Tetragonal CdPbBi2 from first principles

This crystal was built from CdGeBi2 (P-4m2; itself made from InBi by substitution) by replacing Ge by Pb.

Method
GPAW relaxed the cell in LDA, with GPAW's LDA PAW data sets, plane waves to 550 eV, Gaussian smearing of 0.1 eV. A copy was also relaxed with the machine-learned potential PET-MAD-S 1.6 and PBEsol (VASP).

Computing times, on virtual CPUs of a shared server
Method | k-points | One run
LDA (GPAW) | 9×9×7 | 1.7 min on 2 CPUs
PBEsol (VASP) | 9×9×7 | not given
LAK (VASP) | 9×9×7 | not given
PET-MAD-S 1.6 | n/a | under 1 s on 1 CPU
One run is the wall time to compute the 4-atom cell from scratch, at fixed geometry with those k-points, plus any analysis of its bands, orbitals and charges, which differs between methods.

The cell's proportions changed by 27% as it relaxed. The density of states is a broadened average over interpolated bands, and can be 20% or more from the value at the Fermi level itself. The orbitals' densities at the program's own Fermi level add up to more than the LDA density of states. Two such values in three are over 10% too low, and some by half. The Fermi velocity is from interpolated bands, which at times puts it 10 to 20% too low.

Properties
Property | LDA | PET-MAD-S 1.6 | PBEsol
Formation energy (eV/atom) | 0.078 | 0.072 | 0.055
Volume per atom (Å³) | 28.24 | 31.60 | 29.16
Bulk modulus (GPa) | n/a | 34 | n/a
Density of states at E_F (states/eV per atom) | 0.34 | n/a | 0.34
Highest phonon at Γ (cm⁻¹) | n/a | 113 | n/a
Mean Fermi velocity (10⁵ m/s) | 6.2 | n/a | 6.2

It has no band gap in LDA.

Stability
At 0 K, PET-MAD-S 1.6 finds a vibration that is very soft or unstable. In LDA it is unstable against its elements.

Structure
The crystal is tetragonal (P-4m2). Its primitive cell in extended XYZ format, in Å:
4
Lattice="4.8307 0 0 0 4.8307 0 0 0 4.8403" pbc="T T T"
Pb 0 0 0
Cd 2.415 2.415 0
Bi 2.415 0 2.045
Bi 0 2.415 2.796